Relaxed structures: CaV4O10

In CaV4O10, one V atom in 8 (site 2 of 4) was replaced by Ti, Cr or Hf. All runs used one cell of 30 atoms, in which the atoms and the lattice relaxed.

CaV4O10 (Pm), spin-polarized, relaxed in r2SCAN:
{"group": "Pm", "cell": {"a": 4.753, "b": 3.586, "c": 11.285, "beta": 90.03}, "sites": [["Ca", "1a", 0.0044, 0, 0.9999], ["O", "1a", 0.3225, 0, 0.4999], ["O", "1a", 0.3344, 0, 0.8273], ["O", "1a", 0.3357, 0, 0.1727], ["O", "1a", 0.8945, 0, 0.653], ["O", "1a", 0.8955, 0, 0.3468], ["O", "1b", 0.3181, 0.5, 0.0001], ["O", "1b", 0.3442, 0.5, 0.6808], ["O", "1b", 0.3448, 0.5, 0.3192], ["O", "1b", 0.805, 0.5, 0.1275], ["O", "1b", 0.8051, 0.5, 0.8725], ["V", "1a", 0.2262, 0, 0.6515], ["V", "1a", 0.2272, 0, 0.3488], ["V", "1b", 0.4657, 0.5, 0.8448], ["V", "1b", 0.4659, 0.5, 0.1552]]}

CaV4O10 (Pm), spin-polarized, relaxed in PBEsol (doubtful):
{"group": "Pm", "cell": {"a": 4.687, "b": 3.589, "c": 11.286, "beta": 90.04}, "sites": [["Ca", "1a", 0.0006, 0, 0.9998], ["O", "1a", 0.3145, 0, 0.4999], ["O", "1a", 0.341, 0, 0.8301], ["O", "1a", 0.3427, 0, 0.1698], ["O", "1a", 0.8903, 0, 0.6571], ["O", "1a", 0.8914, 0, 0.3426], ["O", "1b", 0.3192, 0.5, 0.0002], ["O", "1b", 0.3481, 0.5, 0.6837], ["O", "1b", 0.3487, 0.5, 0.3162], ["O", "1b", 0.8064, 0.5, 0.874], ["O", "1b", 0.8066, 0.5, 0.1262], ["V", "1a", 0.2278, 0, 0.6521], ["V", "1a", 0.229, 0, 0.3482], ["V", "1b", 0.4613, 0.5, 0.8457], ["V", "1b", 0.4619, 0.5, 0.1542]]}

Ti substituting for V (site 2 of 4) in CaV4O10 (Pm), 1 in 8, spin-polarized, relaxed in r2SCAN:
30
Lattice="-3.5917 0.0047 -4.6791 3.5917 0.0047 -4.6791 0 -11.4442 0.0111" pbc="T T T"
Ca 0 0.008 -9.348
Ti 0 -3.943 -8.43
V 0 -7.455 -8.337
O 0 -5.808 -7.96
O 0 -9.481 -7.774
O 0 -1.918 -7.815
O -1.788 -9.979 -5.559
O 1.788 -9.979 -5.559
O -1.757 -1.434 -5.579
O 1.757 -1.434 -5.579
O 0 -7.416 -5.124
O 0 -4.019 -5.026
Ca 0 -11.432 -4.654
V 0 -7.444 -3.551
V 0 -4.025 -3.453
O -1.788 -11.437 -3.169
O 1.788 -11.437 -3.169
O 0 -9.458 -3.093
O -1.799 -7.834 -3.084
O 1.799 -7.834 -3.084
O 0 -1.933 -3.071
O 0 -5.767 -3.036
O -1.766 -3.602 -3.04
O 1.766 -3.602 -3.04
V -1.8 -9.681 -2.494
V 1.8 -9.681 -2.494
V -1.801 -1.757 -2.508
V 1.801 -1.757 -2.508
O 0 -3.858 -0.712
O 0 -7.578 -0.558

Cr substituting for V (site 2 of 4) in CaV4O10 (Pm), 1 in 8, spin-polarized, relaxed in r2SCAN:
30
Lattice="-3.5833 0.016 -4.7714 3.5833 0.016 -4.7714 0 -11.2714 0.0373" pbc="T T T"
Cr 0 -3.842 -8.465
V 0 -7.242 -8.355
O 0 -1.951 -7.979
O 0 -9.298 -7.888
O 0 -5.56 -7.937
O -1.794 -9.823 -5.678
O 1.794 -9.823 -5.678
O -1.798 -1.424 -5.715
O 1.798 -1.424 -5.715
O 0 -3.895 -5.289
O 0 -7.393 -5.246
Ca 0 0.007 -4.755
V 0 -7.341 -3.667
V 0 -3.937 -3.713
O -1.804 0.01 -3.269
O 1.804 0.01 -3.269
O 0 -5.643 -3.235
O 0 -1.944 -3.188
O 0 -9.325 -3.119
O -1.801 -7.676 -3.069
O 1.801 -7.676 -3.069
O -1.812 -3.588 -3.134
O 1.812 -3.588 -3.134
V -1.785 -1.746 -2.56
V 1.785 -1.746 -2.56
V -1.799 -9.521 -2.519
V 1.799 -9.521 -2.519
O 0 -3.898 -0.472
O 0 -7.317 -0.387
Ca 0 -11.261 0.034

Hf substituting for V (site 2 of 4) in CaV4O10 (Pm), 1 in 8, spin-polarized, relaxed in r2SCAN:
30
Lattice="-3.6023 0.0116 -4.6328 3.6023 0.0116 -4.6328 0 -11.6572 0.0281" pbc="T T T"
Hf 0 -4.009 -8.46
V 0 -7.646 -8.284
O 0 -5.967 -7.96
O 0 -1.904 -7.824
O 0 -9.631 -7.724
O -1.78 -10.154 -5.481
O 1.78 -10.154 -5.481
O -1.711 -1.431 -5.532
O 1.711 -1.431 -5.532
O 0 -7.514 -5.052
O 0 -4.151 -4.691
Ca 0 -11.599 -4.582
V 0 -7.634 -3.484
O -1.835 -11.627 -3.133
O 1.835 -11.627 -3.133
O 0 -9.635 -3.073
O -1.814 -8.002 -3.056
O 1.814 -8.002 -3.056
V 0 -4.228 -3.097
O -1.785 -3.596 -2.953
O 1.785 -3.596 -2.953
O 0 -5.979 -2.857
O 0 -1.803 -2.944
V -1.814 -9.856 -2.463
V 1.814 -9.856 -2.463
V -1.796 -1.73 -2.508
V 1.796 -1.73 -2.508
O 0 -3.926 -1.045
O 0 -7.818 -0.595
Ca 0 -11.629 -0.005
